Relaxed structures: SnGe3I8

Sheets with different numbers of (0001) layers were taken from layered SnGe3I8, stacked as in the bulk. Each sheet stands free in vacuum, and its atoms and in-plane lattice relaxed.

SnGe3I8 (R-3m), relaxed in rVV10 (Quantum ESPRESSO):
{"group": "R-3m", "cell": {"a": 8.684, "c": 20.836}, "sites": [["Ge", "9e", 0, 0.5, 0], ["I", "6c", 0, 0, 0.2484], ["I", "18h", 0.0138, 0.5069, 0.2459], ["Sn", "3a", 0, 0, 0]]}

A sheet of SnGe3I8 (R-3m), 1 layer, relaxed in rVV10 (Quantum ESPRESSO):
12
Lattice="8.6752 0 0 -4.3376 7.5129 0 0 0 16.6554" pbc="T T F"
I 2.262 1.306 6.498
I 6.414 1.306 6.498
I 4.338 4.901 6.498
I 0 5.009 6.57
Sn 0 0 8.328
Ge 4.338 0 8.328
Ge -2.169 3.756 8.328
Ge 2.169 3.756 8.328
I 4.338 2.504 10.086
I 0 2.612 10.158
I -2.076 6.207 10.158
I 2.076 6.207 10.158

A sheet of SnGe3I8 (R-3m), 2 layers, relaxed in rVV10 (Quantum ESPRESSO):
24
Lattice="8.6753 0 0 -4.3377 7.513 0 0 0 23.6003" pbc="T T F"
I 2.267 1.309 6.487
I 6.408 1.309 6.487
I 4.338 4.895 6.487
I 0 5.009 6.571
Sn 0 0 8.302
Ge 4.338 0.004 8.323
Ge 2.172 3.754 8.323
Ge 6.503 3.754 8.323
I 4.338 2.504 10.098
I 0 2.602 10.142
I -2.084 6.212 10.142
I 2.084 6.212 10.142
I 0 0 13.502
I -2.084 3.805 13.459
I 2.084 3.805 13.459
I 0 7.416 13.459
Ge 0 2.5 15.278
Sn 4.338 2.504 15.298
Ge -2.172 6.263 15.278
Ge 2.172 6.263 15.278
I 0 5.009 17.03
I 2.07 1.195 17.114
I 6.605 1.195 17.114
I 4.338 5.122 17.114

A sheet of SnGe3I8 (R-3m), 3 layers, relaxed in rVV10 (Quantum ESPRESSO):
36
Lattice="8.6743 0 0 -4.3372 7.5122 0 0 0 30.5453" pbc="T T F"
I 2.267 1.309 6.472
I 6.407 1.309 6.472
I 4.337 4.895 6.472
I 0 5.008 6.556
Sn 0 0 8.29
Ge 4.337 0.004 8.308
Ge 2.172 3.754 8.308
Ge 6.502 3.754 8.308
I 4.337 2.504 10.085
I 0 2.601 10.128
I -2.084 6.212 10.128
I 2.084 6.212 10.128
I -2.079 3.808 13.447
I 2.079 3.808 13.447
I 0 7.408 13.447
I 0 0 13.502
Ge 0 2.504 15.273
Sn 4.337 2.504 15.273
Ge -2.169 6.26 15.273
Ge 2.169 6.26 15.273
I 0 5.008 17.043
I 2.079 1.2 17.098
I 6.596 1.2 17.098
I 4.337 5.112 17.098
I 0 2.407 20.417
I -2.253 6.309 20.417
I 2.253 6.309 20.417
I 4.337 2.504 20.46
Ge 2.172 1.254 22.238
Ge 6.502 1.254 22.238
Ge 4.337 5.004 22.238
Sn 0 5.008 22.256
I 0 0 23.989
I 4.337 0.114 24.073
I 2.267 3.699 24.073
I 6.407 3.699 24.073
